Relaxed structures: SnGe2SeTe2

In SnGe2SeTe2, a fraction x of the Te atoms was replaced by S. Every composition used one cell of 12 atoms with 4 of these sites, and the atoms and the lattice relaxed.

SnGe2SeTe2 (Cm), relaxed in PBEsol:
{"group": "Cm", "cell": {"a": 7.232, "b": 4.173, "c": 10.456, "beta": 90.13}, "sites": [["Ge", "2a", 0.1544, 0.5, 0.3339], ["Ge", "2a", 0.321, 0, 0.6654], ["Se", "2a", 0.1508, 0.5, 0.8342], ["Sn", "2a", 0.4865, 0.5, 0.9788], ["Te", "2a", 0.3184, 0, 0.189], ["Te", "2a", 0.4849, 0.5, 0.5198]]}

SnGe2SeTe2 (Cm), relaxed in r2SCAN:
{"group": "Cm", "cell": {"a": 7.27, "b": 4.198, "c": 11.082, "beta": 90.01}, "sites": [["Ge", "2a", 0.1806, 0.5, 0.344], ["Ge", "2a", 0.3472, 0, 0.6742], ["Se", "2a", 0.3475, 0, 0.1549], ["Sn", "2a", 0.0141, 0, 0.0259], ["Te", "2a", 0.014, 0, 0.4752], ["Te", "2a", 0.1806, 0.5, 0.8049]]}

SnGe2SeTe2 (Cm), relaxed in HSE06:
{"group": "Cm", "cell": {"a": 7.261, "b": 4.192, "c": 10.961, "beta": 90.01}, "sites": [["Ge", "2a", 0.1529, 0.5, 0.3275], ["Ge", "2a", 0.3195, 0, 0.6578], ["Se", "2a", 0.1524, 0.5, 0.8425], ["Sn", "2a", 0.486, 0.5, 0.9743], ["Te", "2a", 0.3193, 0, 0.1947], ["Te", "2a", 0.4859, 0.5, 0.5242]]}

SnGe2SeTe2 (Cm), relaxed in HISS:
{"group": "Cm", "cell": {"a": 7.221, "b": 4.17, "c": 11.176, "beta": 90.01}, "sites": [["Ge", "2a", 0.1805, 0.5, 0.655], ["Ge", "2a", 0.3471, 0, 0.3246], ["Se", "2a", 0.3475, 0, 0.8459], ["Sn", "2a", 0.014, 0, 0.9724], ["Te", "2a", 0.0141, 0, 0.5263], ["Te", "2a", 0.1807, 0.5, 0.1967]]}

Sn2Ge4Se2Te3S (Cm), relaxed in r2SCAN:
{"group": "Cm", "cell": {"a": 23.308, "b": 4.131, "c": 7.109, "beta": 107.16}, "sites": [["Ge", "2a", 0.1644, 0.5, 0.3186], ["Ge", "2a", 0.1685, 0, 0.816], ["Ge", "2a", 0.3233, 0, 0.6638], ["Ge", "2a", 0.3238, 0.5, 0.1183], ["S", "2a", 0.2718, 0.5, 0.7634], ["Se", "2a", 0.4174, 0.5, 0.5749], ["Se", "2a", 0.4211, 0, 0.0723], ["Sn", "2a", 0.484, 0, 0.4723], ["Sn", "2a", 0.4869, 0.5, 0.9699], ["Te", "2a", 0.0961, 0, 0.4165], ["Te", "2a", 0.103, 0.5, 0.9206], ["Te", "2a", 0.2607, 0, 0.2463]]}

Sn2Ge4Se2Te3S (Cm), relaxed in HSE06:
{"group": "Cm", "cell": {"a": 23.014, "b": 4.128, "c": 7.114, "beta": 107.46}, "sites": [["Ge", "2a", 0.165, 0.5, 0.3185], ["Ge", "2a", 0.1697, 0, 0.8171], ["Ge", "2a", 0.3239, 0, 0.6653], ["Ge", "2a", 0.3245, 0.5, 0.1188], ["S", "2a", 0.271, 0.5, 0.7634], ["Se", "2a", 0.4163, 0.5, 0.5744], ["Se", "2a", 0.4201, 0, 0.0709], ["Sn", "2a", 0.4843, 0, 0.4728], ["Sn", "2a", 0.4874, 0.5, 0.9701], ["Te", "2a", 0.0957, 0, 0.4162], ["Te", "2a", 0.1026, 0.5, 0.9195], ["Te", "2a", 0.2605, 0, 0.246]]}

SnGe2SeTeS (Cm), relaxed in r2SCAN (doubtful: it relaxed to a cell whose proportions differ from the given one's by over 8%):
{"group": "Cm", "cell": {"a": 24.068, "b": 4.022, "c": 6.753, "beta": 104.34}, "sites": [["Ge", "2a", 0.1603, 0.5, 0.3039], ["Ge", "2a", 0.1666, 0, 0.8279], ["Ge", "2a", 0.3186, 0, 0.6575], ["Ge", "2a", 0.3218, 0.5, 0.1085], ["S", "2a", 0.1193, 0.5, 0.943], ["S", "2a", 0.2647, 0.5, 0.7526], ["Se", "2a", 0.4097, 0.5, 0.5683], ["Se", "2a", 0.4326, 0, 0.0847], ["Sn", "2a", 0.4813, 0, 0.4925], ["Sn", "2a", 0.4935, 0.5, 0.9562], ["Te", "2a", 0.0926, 0, 0.4137], ["Te", "2a", 0.2599, 0, 0.244]]}

SnGe2SeTeS (Cm), relaxed in HSE06 (doubtful: it relaxed to a cell whose proportions differ from the given one's by over 8%):
{"group": "Cm", "cell": {"a": 23.656, "b": 4.022, "c": 6.77, "beta": 104.76}, "sites": [["Ge", "2a", 0.1607, 0.5, 0.3037], ["Ge", "2a", 0.1675, 0, 0.8305], ["Ge", "2a", 0.3198, 0, 0.6599], ["Ge", "2a", 0.3233, 0.5, 0.1122], ["S", "2a", 0.1186, 0.5, 0.9429], ["S", "2a", 0.2648, 0.5, 0.7549], ["Se", "2a", 0.4083, 0.5, 0.5646], ["Se", "2a", 0.431, 0, 0.0811], ["Sn", "2a", 0.4814, 0, 0.4897], ["Sn", "2a", 0.4938, 0.5, 0.9562], ["Te", "2a", 0.0917, 0, 0.4123], ["Te", "2a", 0.2601, 0, 0.2448]]}

SnGe2SeTeS (Cm), relaxed in HISS (doubtful: it relaxed to a cell whose proportions differ from the given one's by over 8%):
{"group": "Cm", "cell": {"a": 24.351, "b": 3.983, "c": 6.688, "beta": 104.13}, "sites": [["Ge", "2a", 0.1597, 0.5, 0.3058], ["Ge", "2a", 0.1659, 0, 0.8259], ["Ge", "2a", 0.3179, 0, 0.6571], ["Ge", "2a", 0.3215, 0.5, 0.1072], ["S", "2a", 0.1201, 0.5, 0.9444], ["S", "2a", 0.2651, 0.5, 0.7521], ["Se", "2a", 0.4101, 0.5, 0.568], ["Se", "2a", 0.434, 0, 0.0867], ["Sn", "2a", 0.4802, 0, 0.4947], ["Sn", "2a", 0.4931, 0.5, 0.955], ["Te", "2a", 0.0928, 0, 0.4126], ["Te", "2a", 0.2607, 0, 0.2434]]}

Sn2Ge4Se2TeS3 (Cm), relaxed in r2SCAN (doubtful: it relaxed to a cell whose proportions differ from the given one's by over 8%):
{"group": "Cm", "cell": {"a": 23.314, "b": 3.956, "c": 6.738, "beta": 105.88}, "sites": [["Ge", "2a", 0.1667, 0, 0.8071], ["Ge", "2a", 0.1706, 0.5, 0.3374], ["Ge", "2a", 0.3152, 0.5, 0.1307], ["Ge", "2a", 0.3174, 0, 0.6324], ["S", "2a", 0.1185, 0, 0.4431], ["S", "2a", 0.2628, 0, 0.2502], ["S", "2a", 0.2643, 0.5, 0.7451], ["Se", "2a", 0.4078, 0, 0.0623], ["Se", "2a", 0.4259, 0.5, 0.5782], ["Sn", "2a", 0.483, 0.5, 0.9891], ["Sn", "2a", 0.492, 0, 0.4602], ["Te", "2a", 0.0968, 0.5, 0.9174]]}

Sn2Ge4Se2TeS3 (Cm), relaxed in HSE06 (doubtful: it relaxed to a cell whose proportions differ from the given one's by over 8%):
{"group": "Cm", "cell": {"a": 22.87, "b": 3.963, "c": 6.756, "beta": 106.17}, "sites": [["Ge", "2a", 0.1676, 0, 0.8067], ["Ge", "2a", 0.1714, 0.5, 0.3405], ["Ge", "2a", 0.3157, 0.5, 0.1306], ["Ge", "2a", 0.3182, 0, 0.6319], ["S", "2a", 0.1173, 0, 0.4435], ["S", "2a", 0.262, 0, 0.2511], ["S", "2a", 0.2636, 0.5, 0.743], ["Se", "2a", 0.407, 0, 0.0616], ["Se", "2a", 0.425, 0.5, 0.5768], ["Sn", "2a", 0.4838, 0.5, 0.988], ["Sn", "2a", 0.4933, 0, 0.4619], ["Te", "2a", 0.0963, 0.5, 0.9175]]}

SnGe2SeS2 (Cm), relaxed in PBEsol:
{"group": "Cm", "cell": {"a": 6.91, "b": 3.906, "c": 9.611, "beta": 90.48}, "sites": [["Ge", "2a", 0.1747, 0.5, 0.3456], ["Ge", "2a", 0.336, 0, 0.6514], ["S", "2a", 0.3022, 0, 0.192], ["S", "2a", 0.4698, 0.5, 0.4998], ["Se", "2a", 0.1402, 0.5, 0.8198], ["Sn", "2a", 0.4931, 0.5, 0.0123]]}

SnGe2SeS2 (Cm), relaxed in r2SCAN (doubtful: it relaxed to a cell whose proportions differ from the given one's by over 8%):
{"group": "Cm", "cell": {"a": 7.62, "b": 3.891, "c": 9.654, "beta": 94.59}, "sites": [["Ge", "2a", 0.1925, 0.5, 0.3389], ["Ge", "2a", 0.3539, 0, 0.6472], ["S", "2a", 0.287, 0, 0.1952], ["S", "2a", 0.4539, 0.5, 0.506], ["Se", "2a", 0.1263, 0.5, 0.8283], ["Sn", "2a", 0.0023, 0, 0.0053]]}

SnGe2SeS2 (Cm), relaxed in HSE06:
{"group": "Cm", "cell": {"a": 7.432, "b": 3.904, "c": 9.667, "beta": 93.43}, "sites": [["Ge", "2a", 0.1894, 0.5, 0.3399], ["Ge", "2a", 0.3503, 0, 0.6481], ["S", "2a", 0.2897, 0, 0.1948], ["S", "2a", 0.4565, 0.5, 0.5054], ["Se", "2a", 0.1292, 0.5, 0.8267], ["Sn", "2a", 0.0009, 0, 0.0061]]}
